Relaxed structures: ScFe4P2

Films of ScFe4P2 were cut with (001) or (100) faces. Each has the bulk's composition, and bare surfaces. The in-plane lattice was held at the bulk's, and all atoms relaxed.

The (100) surface of ScFe4P2 (P42/mnm), 10.2 Å film, spin-polarized, relaxed in PBEsol:
21
Lattice="6.7952 0 0 0 3.5183 0 0 0 22.7966" pbc="T T F"
P 5.319 1.759 6.58
Fe 4.048 0 7.058
Fe 2.458 1.759 7.387
Sc 0.01 0 7.995
Fe 4.466 1.759 8.611
Fe 2.828 0 9.059
P 1.482 1.759 9.468
P 4.903 0 9.915
Fe 6.248 1.759 10.339
Fe 1.063 0 10.837
Sc 3.398 1.759 11.398
Fe 5.732 0 11.959
Fe 0.547 1.759 12.458
P 1.892 0 12.882
P 5.313 1.759 13.328
Fe 3.967 0 13.738
Fe 2.329 1.759 14.186
Sc 6.785 0 14.802
Fe 4.337 1.759 15.409
Fe 2.747 0 15.739
P 1.476 1.759 16.217
